Relaxed structures: Hf2TiSe4S2

In Hf2TiSe4S2, every Hf atom was replaced by Zr or Sn. Each began in the structure of Hf2TiSe4S2, and the atoms and the lattice relaxed within its symmetry.

Zr2TiSe4S2 (C2/m), relaxed in r2SCAN+D3(BJ):
{"group": "C2/m", "cell": {"a": 13.501, "b": 3.673, "c": 8.907, "beta": 106.63}, "sites": [["S", "4i", 0.0298, 0, 0.2834], ["Se", "4i", 0.1367, 0.5, 0.0175], ["Se", "4i", 0.184, 0.5, 0.6351], ["Ti", "2a", 0, 0, 0], ["Zr", "4i", 0.1647, 0.5, 0.3267]]}

Zr2TiSe4S2 (C2/m), relaxed in rVV10:
{"group": "C2/m", "cell": {"a": 13.538, "b": 3.71, "c": 8.962, "beta": 106.19}, "sites": [["S", "4i", 0.0287, 0, 0.2844], ["Se", "4i", 0.1386, 0.5, 0.0166], ["Se", "4i", 0.1826, 0.5, 0.6368], ["Ti", "2a", 0, 0, 0], ["Zr", "4i", 0.164, 0.5, 0.3274]]}

Sn2TiSe4S2 (C2/m), relaxed in r2SCAN+D3(BJ):
{"group": "C2/m", "cell": {"a": 13.588, "b": 3.692, "c": 8.994, "beta": 106.39}, "sites": [["S", "4i", 0.0308, 0, 0.2832], ["Se", "4i", 0.1358, 0.5, 0.0159], ["Se", "4i", 0.1843, 0.5, 0.634], ["Sn", "4i", 0.1674, 0.5, 0.3254], ["Ti", "2a", 0, 0, 0]]}

Sn2TiSe4S2 (C2/m), relaxed in rVV10:
{"group": "C2/m", "cell": {"a": 13.329, "b": 3.785, "c": 9.05, "beta": 103.8}, "sites": [["S", "4i", 0.0278, 0, 0.2793], ["Se", "4i", 0.1384, 0.5, 0.0098], ["Se", "4i", 0.176, 0.5, 0.6345], ["Sn", "4i", 0.1701, 0.5, 0.3235], ["Ti", "2a", 0, 0, 0]]}
